Relaxed structures: Co4Pt3

Films of Co4Pt3 were cut with (001) or (101) faces. Each has the bulk's composition, and bare surfaces. Indices refer to the conventional cell of the ordered crystal (I4/mmm). On the cubic axes of the simpler crystal in which Co and Pt aren't told apart, (001) is of the type {100} and (101) is of the type {771}. The in-plane lattice was held at the bulk's, and all atoms relaxed.

The (001) surface of Co4Pt3 (I4/mmm), 12.5 Å film, spin-polarized, relaxed in r2SCAN:
7
Lattice="2.6731 0 0 0 2.6731 0 0 0 23.4009" pbc="T T F"
Pt 0 0 6.509
Co 1.337 1.337 8.291
Co 0 0 9.849
Pt 1.337 1.337 11.7
Co 0 0 13.552
Co 1.337 1.337 15.11
Pt 0 0 16.892

The (001) surface of Co4Pt3 (I4/mmm), 12.5 Å film, spin-polarized, relaxed in PBEsol:
7
Lattice="2.6517 0 0 0 2.6517 0 0 0 23.4009" pbc="T T F"
Pt 0 0 6.527
Co 1.326 1.326 8.31
Co 0 0 9.86
Pt 1.326 1.326 11.7
Co 0 0 13.541
Co 1.326 1.326 15.091
Pt 0 0 16.874

The (101) surface of Co4Pt3 (I4/mmm), 7.9 Å film, spin-polarized, relaxed in r2SCAN:
21
Lattice="2.6731 0 0 -1.3366 12.6822 0 0 0 20.5219" pbc="T T F"
Co 1.337 1.712 6.766
Pt 1.337 5.004 6.921
Co 1.337 9.103 7.486
Pt 1.337 12.355 7.486
Co 0 3.153 8.097
Pt 0 7.063 8.177
Co 0 10.474 8.782
Co 1.337 1.342 9.073
Pt 1.337 4.775 9.596
Co 1.337 8.767 9.892
Pt 1.337 12.119 10.261
Co 0 2.789 10.629
Pt 0 6.782 10.926
Co 0 10.214 11.449
Co 1.337 1.082 11.74
Pt 1.337 4.494 12.345
Co 1.337 8.403 12.425
Co 0 2.453 13.036
Pt 1.337 11.883 13.036
Pt 0 6.552 13.601
Co 0 9.845 13.756

The (101) surface of Co4Pt3 (I4/mmm), 7.9 Å film, spin-polarized, relaxed in PBEsol:
21
Lattice="2.6517 0 0 -1.3259 12.5863 0 0 0 20.5219" pbc="T T F"
Co 1.326 1.776 6.797
Pt 1.326 4.892 6.922
Co 1.326 8.988 7.461
Pt 1.326 12.354 7.58
Co 0 3.1 8.17
Pt 0 6.959 8.155
Co 0 10.395 8.759
Co 1.326 1.391 9.184
Pt 1.326 4.758 9.596
Co 1.326 8.641 9.798
Pt 1.326 12.028 10.261
Co 0 2.828 10.723
Pt 0 6.711 10.926
Co 0 10.077 11.338
Co 1.326 1.074 11.763
Pt 1.326 4.51 12.367
Co 1.326 8.369 12.352
Pt 1.326 11.701 12.942
Co 0 2.48 13.06
Pt 0 6.577 13.6
Co 0 9.693 13.725
